Relaxed structures: Bi2Te2Se

A uniaxial stress strained Bi2Te2Se along [11-20]. Positive strain is tensile. The atoms and the rest of the lattice relaxed, so that the only stress is the imposed one.

Bi2Te2Se (R-3m), relaxed in HSE06+D3 (VASP):
{"group": "R-3m", "cell": {"a": 4.29, "c": 30.665}, "sites": [["Bi", "6c", 0, 0, 0.3935], ["Se", "3a", 0, 0, 0], ["Te", "6c", 0, 0, 0.2164]]}

Bi2Te2Se (R-3m), relaxed in rVV10 (our DFT code):
{"group": "R-3m", "cell": {"a": 4.395, "c": 30.493}, "sites": [["Bi", "6c", 0, 0, 0.3948], ["Se", "3a", 0, 0, 0], ["Te", "6c", 0, 0, 0.2134]]}

Bi2Te2Se (R-3m), relaxed in optB86b-vdW (VASP):
{"group": "R-3m", "cell": {"a": 4.321, "c": 30.267}, "sites": [["Bi", "6c", 0, 0, 0.3942], ["Se", "3a", 0, 0, 0], ["Te", "6c", 0, 0, 0.2136]]}

Bi2Te2Se (R-3m), +1.5% uniaxial strain along [11-20], relaxed in HSE06+D3 (VASP):
{"group": "C2/m", "cell": {"a": 7.403, "b": 4.354, "c": 10.414, "beta": 103.15}, "sites": [["Bi", "4i", 0.1069, 0.5, 0.8193], ["Se", "2a", 0, 0, 0], ["Te", "4i", 0.2167, 0, 0.6487]]}

Bi2Te2Se (R-3m), +1.5% uniaxial strain along [11-20], relaxed in rVV10 (our DFT code):
{"group": "C2/m", "cell": {"a": 7.586, "b": 4.461, "c": 10.383, "beta": 103.56}, "sites": [["Bi", "4i", 0.1057, 0.5, 0.8155], ["Se", "2a", 0, 0, 0], ["Te", "4i", 0.2138, 0, 0.64]]}

Bi2Te2Se (R-3m), +1.5% uniaxial strain along [11-20], relaxed in r2SCAN+D3(BJ) (our DFT code):
{"group": "C2/m", "cell": {"a": 7.424, "b": 4.366, "c": 10.486, "beta": 103.09}, "sites": [["Bi", "4i", 0.1072, 0.5, 0.8203], ["Se", "2a", 0, 0, 0], ["Te", "4i", 0.2171, 0, 0.6497]]}

Bi2Te2Se (R-3m), +1.5% uniaxial strain along [11-20], relaxed in optB86b-vdW (VASP):
{"group": "C2/m", "cell": {"a": 7.458, "b": 4.386, "c": 10.3, "beta": 103.4}, "sites": [["Bi", "4i", 0.1062, 0.5, 0.8172], ["Se", "2a", 0, 0, 0], ["Te", "4i", 0.214, 0, 0.6406]]}

Bi2Te2Se (R-3m), +3% uniaxial strain along [11-20], relaxed in HSE06+D3 (VASP):
{"group": "C2/m", "cell": {"a": 7.377, "b": 4.418, "c": 10.332, "beta": 102.66}, "sites": [["Bi", "4i", 0.1074, 0.5, 0.8192], ["Se", "2a", 0, 0, 0], ["Te", "4i", 0.2172, 0, 0.6487]]}

Bi2Te2Se (R-3m), +3% uniaxial strain along [11-20], relaxed in rVV10 (our DFT code):
{"group": "C2/m", "cell": {"a": 7.561, "b": 4.526, "c": 10.288, "beta": 103.12}, "sites": [["Bi", "4i", 0.1062, 0.5, 0.8152], ["Se", "2a", 0, 0, 0], ["Te", "4i", 0.2142, 0, 0.6397]]}

Bi2Te2Se (R-3m), +3% uniaxial strain along [11-20], relaxed in r2SCAN+D3(BJ) (our DFT code):
{"group": "C2/m", "cell": {"a": 7.397, "b": 4.43, "c": 10.395, "beta": 102.59}, "sites": [["Bi", "4i", 0.1077, 0.5, 0.8201], ["Se", "2a", 0, 0, 0], ["Te", "4i", 0.2177, 0, 0.6494]]}

Bi2Te2Se (R-3m), +3% uniaxial strain along [11-20], relaxed in optB86b-vdW (VASP):
{"group": "C2/m", "cell": {"a": 7.433, "b": 4.451, "c": 10.2, "beta": 102.93}, "sites": [["Bi", "4i", 0.1067, 0.5, 0.817], ["Se", "2a", 0, 0, 0], ["Te", "4i", 0.2144, 0, 0.6402]]}

Bi2Te2Se (R-3m), +4.5% uniaxial strain along [11-20], relaxed in HSE06+D3 (VASP):
{"group": "C2/m", "cell": {"a": 7.352, "b": 4.483, "c": 10.254, "beta": 102.17}, "sites": [["Bi", "4i", 0.1079, 0.5, 0.8191], ["Se", "2a", 0, 0, 0], ["Te", "4i", 0.2178, 0, 0.6487]]}

Bi2Te2Se (R-3m), +4.5% uniaxial strain along [11-20], relaxed in rVV10 (our DFT code):
{"group": "C2/m", "cell": {"a": 7.532, "b": 4.592, "c": 10.2, "beta": 102.65}, "sites": [["Bi", "4i", 0.1069, 0.5, 0.8149], ["Se", "2a", 0, 0, 0], ["Te", "4i", 0.2147, 0, 0.6395]]}

Bi2Te2Se (R-3m), +4.5% uniaxial strain along [11-20], relaxed in r2SCAN+D3(BJ) (our DFT code):
{"group": "C2/m", "cell": {"a": 7.369, "b": 4.495, "c": 10.302, "beta": 102.07}, "sites": [["Bi", "4i", 0.1085, 0.5, 0.8198], ["Se", "2a", 0, 0, 0], ["Te", "4i", 0.2184, 0, 0.6491]]}

Bi2Te2Se (R-3m), +4.5% uniaxial strain along [11-20], relaxed in optB86b-vdW (VASP):
{"group": "C2/m", "cell": {"a": 7.404, "b": 4.516, "c": 10.105, "beta": 102.44}, "sites": [["Bi", "4i", 0.1072, 0.5, 0.8167], ["Se", "2a", 0, 0, 0], ["Te", "4i", 0.2148, 0, 0.6398]]}

Bi2Te2Se (R-3m), +4.5% uniaxial strain along [11-20], other dimensions held, relaxed in HSE06+D3 (VASP):
{"group": "C2/m", "cell": {"a": 7.43, "b": 4.483, "c": 10.534, "beta": 103.6}, "sites": [["Bi", "4i", 0.104, 0.5, 0.8227], ["Se", "2a", 0, 0, 0], ["Te", "4i", 0.2106, 0, 0.6566]]}

Bi2Te2Se (R-3m), +4.5% uniaxial strain along [11-20], other dimensions held, relaxed in rVV10 (our DFT code):
{"group": "C2/m", "cell": {"a": 7.612, "b": 4.592, "c": 10.477, "beta": 104.02}, "sites": [["Bi", "4i", 0.104, 0.5, 0.8173], ["Se", "2a", 0, 0, 0], ["Te", "4i", 0.2089, 0, 0.6454]]}

Bi2Te2Se (R-3m), +4.5% uniaxial strain along [11-20], other dimensions held, relaxed in r2SCAN+D3(BJ) (our DFT code):
{"group": "C2/m", "cell": {"a": 7.45, "b": 4.495, "c": 10.575, "beta": 103.58}, "sites": [["Bi", "4i", 0.1046, 0.5, 0.8229], ["Se", "2a", 0, 0, 0], ["Te", "4i", 0.211, 0, 0.656]]}

Bi2Te2Se (R-3m), +4.5% uniaxial strain along [11-20], other dimensions held, relaxed in optB86b-vdW (VASP):
{"group": "C2/m", "cell": {"a": 7.485, "b": 4.516, "c": 10.394, "beta": 103.89}, "sites": [["Bi", "4i", 0.1041, 0.5, 0.8198], ["Se", "2a", 0, 0, 0], ["Te", "4i", 0.2086, 0, 0.6469]]}
